CdMgZnTe3 (Cc)

CdMgZnTe3 was built from CdZn2Te3 (Cc) by replacing 50% of the Zn by Mg in an ordered pattern.

The geometry is from r2SCAN (our DFT code, 500 eV cutoff) under symmetry constraints. Single-point runs followed with G0W0@r2SCAN (VASP). Values from PBEsol (our DFT code) follow a separate relaxation.

Computing times, on virtual CPUs of a shared AMD EPYC server
Method | k-points | One run
r2SCAN (our DFT code) | 4×4×3 | 2.2 min on 1 CPU
PBEsol (our DFT code) | 4×4×3 | 99 s on 1 CPU
mBJ (VASP) | 4×4×3 | not given
TASK (VASP) | 4×4×3 | not given
HSE06 (our DFT code) | 2×2×2 | 69 s on 1 CPU
DD-PBE0 (VASP) | 2×2×2 | not given
G0W0@r2SCAN (VASP) | 2×2×2 | not given
evGW0@r2SCAN (VASP) | 2×2×1 | not given
One run is the wall time to compute the 12-atom cell from scratch, at fixed geometry with those k-points, plus any analysis of its bands, orbitals and charges, which differs between methods. One run of DD-PBE0 (VASP) leaves out the run for its permittivity.

The G0W0@r2SCAN gap is rough, as its basis and k-mesh aren't fully converged. Spin-orbit coupling is left out of the properties listed below, though the crystal holds Te.

The crystal is monoclinic (Cc). Its primitive cell in POSCAR format:
CdMgZnTe3
1.0
-3.9014 -6.7791 -0.004
-3.9014 6.7791 -0.004
2.5635 0 -7.3509
Zn Mg Cd Te
2 2 2 6
Direct
0.5803 0.4207 0.9998
0.4207 0.5803 0.4998
0.7472 0.254 0.502
0.254 0.7472 0.002
0.915 0.0849 0.0008
0.0849 0.915 0.5008
0.6916 0.5373 0.3632
0.5373 0.6916 0.8632
0.8631 0.3839 0.8803
0.3839 0.8631 0.3803
0.0544 0.2265 0.386
0.2265 0.0544 0.886

Band gap (eV): r2SCAN gives 1.92, G0W0@r2SCAN gives 2.59, PBEsol gives 1.35
Formation energy (eV/atom): r2SCAN gives −0.721, PBEsol gives −0.527
Volume per atom (Å³): r2SCAN gives 32.41, PBEsol gives 31.69
Mean static permittivity: r2SCAN gives 9.4, PBEsol gives 10.2

In r2SCAN the gap is direct; the valence edge is mainly Te p; the conduction edge is mainly Te s, Cd s and Zn s. The self-consistent evGW0@r2SCAN in the program VASP gives a band gap of 2.65 eV.

At 0 K, r2SCAN finds no imaginary vibration at the zone centre. Its r2SCAN energy of mixing from CdZn2Te3 and CdMg2Te3 in the Cc structure is +5 meV/atom.